Relaxed structures: In5Ga2P3Sb4

In In5Ga2P3Sb4, one In atom in 15 (site 3 of 5) was replaced by Si or Hg. All runs used one cell of 42 atoms, in which the atoms and the lattice relaxed.

In5Ga2P3Sb4 (Cm), relaxed in SOGGA (VASP):
{"group": "Cm", "cell": {"a": 7.457, "b": 4.304, "c": 25.073, "beta": 95.69}, "sites": [["Ga", "2a", 0.0005, 0, 0.0015], ["Ga", "2a", 0.1367, 0, 0.4099], ["In", "2a", 0.0732, 0.5, 0.7191], ["In", "2a", 0.2176, 0.5, 0.1526], ["In", "2a", 0.2922, 0, 0.8766], ["In", "2a", 0.3537, 0.5, 0.5614], ["In", "2a", 0.4282, 0, 0.2844], ["P", "2a", 0.2513, 0.5, 0.2537], ["P", "2a", 0.3258, 0, 0.9778], ["P", "2a", 0.4623, 0, 0.3868], ["Sb", "2a", 0.0357, 0, 0.1071], ["Sb", "2a", 0.1099, 0.5, 0.8301], ["Sb", "2a", 0.1719, 0, 0.5161], ["Sb", "2a", 0.3911, 0.5, 0.6729]]}

In5Ga2P3Sb4 (Cm), relaxed in HSE06 (our DFT code):
{"group": "Cm", "cell": {"a": 7.534, "b": 4.35, "c": 25.225, "beta": 95.72}, "sites": [["Ga", "2a", 0.0006, 0, 0.002], ["Ga", "2a", 0.1371, 0, 0.4113], ["In", "2a", 0.0729, 0.5, 0.7186], ["In", "2a", 0.2173, 0.5, 0.1519], ["In", "2a", 0.2918, 0, 0.8753], ["In", "2a", 0.354, 0.5, 0.5617], ["In", "2a", 0.4281, 0, 0.2842], ["P", "2a", 0.2511, 0.5, 0.2533], ["P", "2a", 0.3255, 0, 0.9767], ["P", "2a", 0.4622, 0, 0.3866], ["Sb", "2a", 0.0359, 0, 0.1075], ["Sb", "2a", 0.1099, 0.5, 0.8299], ["Sb", "2a", 0.1725, 0, 0.5175], ["Sb", "2a", 0.3911, 0.5, 0.6735]]}

Si substituting for In (site 3 of 5) in In5Ga2P3Sb4 (Cm), 1 in 15, relaxed in r2SCAN (our DFT code):
42
Lattice="-0.0067 -7.5211 0.0014 6.5018 -3.7547 0.0032 -2.1575 1.247 25.0026" pbc="T T T"
P 2.151 -6.259 0.59
P 0.002 -2.504 0.586
P 4.333 -2.509 0.588
In 2.151 -6.26 3.133
In 0 -2.505 3.13
In 4.333 -2.507 3.132
Sb 2.167 -8.762 4.274
Sb -0.024 -5.003 4.283
Sb 4.326 -5.022 4.274
In 2.203 -8.748 7.065
In 4.332 -5.058 7.066
In -0.049 -4.988 7.075
Sb 2.165 -3.755 8.135
Sb -0.002 -0.001 8.133
Sb 4.323 -7.512 8.386
In 2.175 -3.762 10.917
In 0.009 -0.005 10.915
Si 4.339 -7.522 11.024
Sb 4.336 -9.894 12.028
Sb 2.285 -6.335 12.025
Sb -0.11 -2.577 12.025
Ga 4.345 -9.965 14.733
Ga 2.238 -6.308 14.73
Ga -0.044 -2.55 14.73
P 2.177 -8.772 15.295
P 0.005 -5.018 15.294
P 4.341 -5.023 15.295
In 2.172 -8.777 17.885
In 0.005 -5.019 17.885
In 4.342 -5.017 17.886
P 4.339 -7.521 18.648
P 2.173 -3.762 18.641
P 0.008 -0.004 18.639
In 4.338 -7.522 21.201
In 2.175 -3.764 21.195
In 0.01 -0.005 21.193
Sb 2.167 -6.267 22.324
Sb 0.005 -2.509 22.317
Sb 4.341 -2.507 22.319
Ga 2.171 -6.27 24.975
Ga 0.006 -2.512 24.966
Ga 4.344 -2.507 24.968

Si substituting for In (site 3 of 5) in In5Ga2P3Sb4 (Cm), 1 in 15, relaxed in PBEsol (our DFT code):
42
Lattice="-0.017 -7.4803 0.0016 6.4544 -3.7254 0.0031 -2.1425 1.2365 24.8972" pbc="T T T"
P 2.127 -6.222 0.579
P -0.002 -2.49 0.574
P 4.301 -2.49 0.575
In 2.127 -6.222 3.11
In -0.002 -2.492 3.106
In 4.303 -2.489 3.107
Sb 2.139 -8.71 4.255
Sb -0.036 -4.974 4.268
Sb 4.288 -4.989 4.256
In 2.183 -8.694 7.034
In -0.062 -4.957 7.048
In 4.298 -5.031 7.035
Sb 2.143 -3.73 8.101
Sb -0.005 0 8.099
Sb 4.28 -7.463 8.368
In 2.16 -3.74 10.871
In 0.012 -0.008 10.869
Si 4.304 -7.477 10.99
Sb 4.295 -9.842 11.99
Sb 2.256 -6.294 11.987
Sb -0.106 -2.561 11.987
Ga 4.307 -9.92 14.684
Ga 2.207 -6.266 14.682
Ga -0.033 -2.533 14.681
P 2.146 -8.725 15.231
P 0.004 -4.996 15.232
P 4.306 -4.985 15.231
In 0 -4.993 17.814
In 4.306 -4.982 17.814
In 2.16 -1.248 17.812
P 4.297 -7.474 18.552
P 2.151 -3.738 18.552
P 0.005 -0.004 18.551
In -0.004 -7.486 21.09
In 4.301 -7.476 21.09
In 2.157 -3.743 21.09
Sb 2.141 -6.23 22.233
Sb -0.004 -2.496 22.225
Sb 4.305 -2.485 22.226
Ga 4.296 -9.968 24.869
Ga 2.149 -6.234 24.879
Ga 0.002 -2.501 24.866

Si substituting for In (site 3 of 5) in In5Ga2P3Sb4 (Cm), 1 in 15, relaxed in SOGGA (VASP):
42
Lattice="-0.0145 -7.4452 0.0018 6.4283 -3.7101 0.0034 -2.133 1.2308 24.8221" pbc="T T T"
P 2.119 -6.192 0.568
P -0.002 -2.477 0.563
P 4.283 -2.479 0.565
In 2.12 -6.191 3.09
In -0.003 -2.48 3.085
In 4.287 -2.477 3.088
Sb 2.133 -8.669 4.239
Sb 4.272 -4.966 4.243
Sb -0.034 -4.95 4.255
In 2.183 -8.649 7.008
In 4.283 -5.011 7.012
In -0.064 -4.928 7.026
Sb -0.016 -7.443 8.078
Sb 2.138 -3.71 8.078
Sb 4.265 -7.427 8.356
In 2.152 -3.725 10.84
In 0.014 -0.01 10.838
Si 4.289 -7.445 10.97
Sb 4.282 -9.805 11.97
Sb 2.246 -6.266 11.966
Sb -0.099 -2.549 11.967
Ga 4.292 -9.877 14.653
Ga 2.2 -6.241 14.65
Ga -0.032 -2.523 14.65
P 2.141 -8.688 15.185
P 0.006 -4.975 15.185
P 4.291 -4.966 15.184
In 0.001 -4.971 17.759
In 4.29 -4.962 17.758
In 2.152 -1.244 17.757
P 4.282 -7.442 18.491
P 2.144 -3.724 18.491
P 0.006 -0.006 18.488
In -0.003 -7.451 21.016
In 4.284 -7.441 21.019
In 2.149 -3.726 21.018
Sb 2.134 -6.202 22.168
Sb -0.002 -2.484 22.159
Sb 4.289 -2.475 22.16
Ga 4.28 -9.923 24.796
Ga 2.141 -6.205 24.806
Ga 0.003 -2.488 24.793

Si substituting for In (site 3 of 5) in In5Ga2P3Sb4 (Cm), 1 in 15, relaxed in HSE06 (our DFT code):
42
Lattice="0.0005 -7.5242 -0.0001 6.5152 -3.7625 0.0001 -2.1711 1.2543 24.9302" pbc="T T T"
P 2.169 -6.269 0.594
P 0.007 -2.506 0.594
P 4.344 -2.516 0.594
In 2.164 -6.266 3.137
In 0.013 -2.503 3.137
In 4.345 -2.523 3.137
Sb 2.192 -8.769 4.271
Sb -0.015 -5.007 4.269
Sb 4.346 -5.038 4.271
In 2.205 -8.759 7.061
In 4.345 -5.056 7.061
In -0.034 -4.995 7.059
Sb 0 -7.522 8.116
Sb 2.173 -3.762 8.116
Sb 4.343 -7.524 8.349
In -0.001 -7.522 10.894
In 2.171 -3.761 10.894
Si 4.343 -7.523 10.978
Sb 4.343 -9.888 11.981
Sb 2.295 -6.341 11.981
Sb -0.124 -2.578 11.981
Ga 4.343 -9.985 14.719
Ga 2.212 -6.293 14.719
Ga -0.041 -2.53 14.719
P 0.014 -5.023 15.229
P 4.343 -4.999 15.229
P 2.157 -1.262 15.229
In 0.007 -5.019 17.806
In 4.343 -5.007 17.806
In 2.164 -1.258 17.806
P 0.001 -7.523 18.583
P 4.343 -7.523 18.563
P 2.172 -3.762 18.583
In 0.001 -7.523 21.131
In 4.344 -7.524 21.115
In 2.172 -3.765 21.131
Sb 4.344 -10.029 22.237
Sb 2.176 -6.272 22.244
Sb -0.002 -2.509 22.237
Ga 4.346 -10.032 24.888
Ga 2.176 -6.272 24.897
Ga 0.001 -2.51 24.888

Hg substituting for In (site 3 of 5) in In5Ga2P3Sb4 (Cm), 1 in 15, relaxed in r2SCAN (our DFT code):
42
Lattice="-0.0018 -7.5013 -0.0005 6.4901 -3.7491 -0.0003 -2.1636 1.2515 25.2736" pbc="T T T"
P 4.325 -9.997 0.582
P 2.165 -6.251 0.582
P -0.003 -2.501 0.582
In 4.325 -9.992 3.133
In 2.169 -6.254 3.133
In -0.008 -2.505 3.134
Sb 0.007 -5.005 4.306
Sb 4.326 -4.988 4.304
Sb 2.154 -1.254 4.304
In 0.006 -5.006 7.116
In 4.326 -4.991 7.115
In 2.155 -1.255 7.115
Sb 4.324 -7.499 8.23
Sb 2.162 -3.749 8.301
Sb -0.001 0.001 8.301
Hg 4.326 -7.501 10.965
In 2.163 -3.751 11.145
In 0.001 -0.001 11.145
Sb 4.323 -9.935 12.22
Sb 2.216 -6.281 12.222
Sb -0.059 -2.531 12.221
Ga 2.158 -6.247 14.876
Ga 0.004 -2.497 14.875
Ga 4.327 -2.504 14.874
P 2.164 -8.749 15.501
P -0.002 -4.999 15.501
P 4.327 -5.002 15.501
In -0.001 -5 18.058
In 4.326 -4.999 18.058
In 2.164 -1.249 18.059
P 4.326 -7.499 18.865
P 2.163 -3.748 18.864
P 0 0.001 18.864
In 4.328 -7.501 21.396
In 2.164 -3.749 21.396
In 0 0 21.396
Sb 2.162 -6.248 22.573
Sb 0 -2.498 22.578
Sb 4.327 -2.497 22.578
Ga 4.324 -9.998 25.24
Ga 2.161 -6.247 25.234
Ga -0.001 -2.497 25.24

Hg substituting for In (site 3 of 5) in In5Ga2P3Sb4 (Cm), 1 in 15, relaxed in PBEsol (our DFT code):
42
Lattice="0.0003 -7.4482 0.0001 6.4522 -3.7243 0.0001 -2.1503 1.2413 25.1801" pbc="T T T"
P 4.302 -9.929 0.576
P 2.154 -6.209 0.576
P -0.002 -2.486 0.576
In 4.302 -9.923 3.117
In 2.158 -6.211 3.117
In -0.007 -2.488 3.117
Sb 0.01 -4.972 4.295
Sb 4.302 -4.955 4.294
Sb 2.141 -1.248 4.294
In 0.012 -4.971 7.09
In 4.301 -4.951 7.09
In 2.138 -1.248 7.089
Sb 4.301 -7.448 8.202
Sb 2.151 -3.723 8.287
Sb 0 0 8.287
Hg 4.303 -7.448 10.915
In 0.001 -7.447 11.116
In 2.152 -3.724 11.116
Sb 4.302 -9.855 12.181
Sb 2.217 -6.245 12.18
Sb -0.065 -2.52 12.18
Ga 2.147 -6.204 14.825
Ga 0.004 -2.479 14.824
Ga 4.301 -2.487 14.825
P 2.153 -8.688 15.437
P -0.001 -4.964 15.437
P 4.302 -4.968 15.437
In 0 -4.965 17.984
In 4.301 -4.965 17.985
In 2.15 -1.241 17.985
P 4.302 -7.449 18.787
P 2.151 -3.724 18.787
P 0 0 18.787
In 4.303 -7.449 21.305
In 2.151 -3.723 21.305
In -0.001 0 21.305
Sb 2.152 -6.208 22.496
Sb 0.001 -2.484 22.501
Sb 4.302 -2.484 22.501
Ga 2.151 -6.208 25.151
Ga 0 -2.484 25.157
Ga 4.301 -2.484 25.157

Hg substituting for In (site 3 of 5) in In5Ga2P3Sb4 (Cm), 1 in 15, relaxed in SOGGA (VASP):
42
Lattice="0.0001 -7.4116 -0.0003 6.4193 -3.7059 -0.0002 -2.1398 1.2366 25.1097" pbc="T T T"
P 4.28 -9.88 0.567
P 2.143 -6.179 0.567
P -0.003 -2.474 0.567
In 4.28 -9.873 3.098
In 2.148 -6.181 3.097
In -0.009 -2.477 3.098
Sb 0.011 -4.948 4.282
Sb 4.279 -4.929 4.282
Sb 2.129 -1.242 4.28
In 0.017 -4.947 7.066
In 4.279 -4.919 7.066
In 2.122 -1.241 7.063
Sb 4.279 -7.409 8.174
Sb 0 -7.409 8.274
Sb 2.14 -3.701 8.273
Hg 4.281 -7.412 10.871
In 0.001 -7.411 11.092
In 2.14 -3.705 11.091
Sb 4.28 -9.8 12.157
Sb 2.213 -6.218 12.156
Sb -0.072 -2.512 12.156
Ga 2.136 -6.172 14.792
Ga 0.003 -2.467 14.792
Ga 4.279 -2.473 14.793
P 2.141 -8.645 15.393
P -0.001 -4.939 15.393
P 4.279 -4.942 15.394
In 0.001 -4.941 17.932
In 4.279 -4.94 17.932
In 2.139 -1.235 17.932
P 4.28 -7.412 18.73
P 2.14 -3.705 18.731
P 0 0 18.731
In 4.281 -7.412 21.238
In 2.14 -3.704 21.24
In -0.001 0 21.239
Sb 2.141 -6.177 22.436
Sb 0 -2.471 22.443
Sb 4.28 -2.471 22.442
Ga 2.14 -6.176 25.083
Ga 0 -2.469 25.091
Ga 4.279 -2.47 25.091
